Relaxed structures: ZnBi

Films of ZnBi were cut with (001) or (010) faces. Each has the bulk's composition, and bare surfaces. The in-plane lattice was held at the bulk's, and all atoms relaxed.

The (001) surface of ZnBi (Pbca), 8.3 Å film, relaxed in PBEsol (VASP):
16
Lattice="6.3784 0 0 0 7.9464 0 0 0 19.1919" pbc="T T F"
Bi 0.843 0.595 6.474
Bi 2.346 4.568 6.474
Zn 0.48 2.933 7.71
Zn 2.709 6.907 7.71
Bi 4.212 3.213 8.434
Bi 5.355 7.186 8.434
Zn 2.338 1.205 8.797
Zn 0.851 5.178 8.797
Zn 5.528 1.205 10.395
Zn 4.04 5.178 10.395
Bi 1.023 3.213 10.758
Bi 2.166 7.186 10.758
Zn 3.669 2.933 11.482
Zn 5.898 6.907 11.482
Bi 4.033 0.595 12.718
Bi 5.535 4.568 12.718

The (001) surface of ZnBi (Pbca), 8.3 Å film, relaxed in LDA (CP2K):
16
Lattice="6.3424 0 0 0 7.8418 0 0 0 19.1919" pbc="T T F"
Bi 0.826 0.586 6.511
Bi 2.345 4.507 6.511
Zn 0.452 2.913 7.705
Zn 2.719 6.834 7.705
Bi 4.186 3.156 8.45
Bi 5.327 7.077 8.45
Zn 2.306 1.187 8.799
Zn 0.865 5.107 8.799
Zn 5.477 1.187 10.393
Zn 4.036 5.107 10.393
Bi 1.015 3.156 10.742
Bi 2.156 7.077 10.742
Zn 3.623 2.913 11.487
Zn 5.891 6.834 11.487
Bi 3.998 0.586 12.681
Bi 5.516 4.507 12.681

The (010) surface of ZnBi (Pbca), 7.9 Å film, relaxed in PBEsol (VASP):
16
Lattice="6.3784 0 0 0 8.2941 0 0 0 18.5575" pbc="T T F"
Bi 1.446 5.076 6.434
Bi 4.636 7.365 6.434
Bi 2.354 0.714 7.679
Bi 5.543 3.433 7.679
Zn 3.513 5.717 8.34
Zn 0.323 6.724 8.34
Zn 5.444 0.734 8.486
Zn 2.254 3.413 8.486
Zn 5.444 4.881 10.072
Zn 2.254 7.56 10.072
Zn 3.513 1.57 10.218
Zn 0.323 2.577 10.218
Bi 2.354 4.861 10.878
Bi 5.543 7.58 10.878
Bi 1.446 0.929 12.124
Bi 4.636 3.218 12.124

The (010) surface of ZnBi (Pbca), 7.9 Å film, relaxed in LDA (CP2K):
16
Lattice="6.3424 0 0 0 8.2145 0 0 0 18.5575" pbc="T T F"
Bi 1.425 5.04 6.464
Bi 4.596 7.282 6.464
Bi 2.388 0.767 7.701
Bi 5.559 3.34 7.701
Zn 3.544 5.527 8.265
Zn 0.373 6.795 8.265
Zn 5.328 0.715 8.537
Zn 2.157 3.392 8.537
Zn 5.328 4.822 10.02
Zn 2.157 7.499 10.02
Zn 3.544 1.42 10.292
Zn 0.373 2.687 10.292
Bi 2.388 4.874 10.857
Bi 5.559 7.448 10.857
Bi 1.425 0.932 12.094
Bi 4.596 3.175 12.094
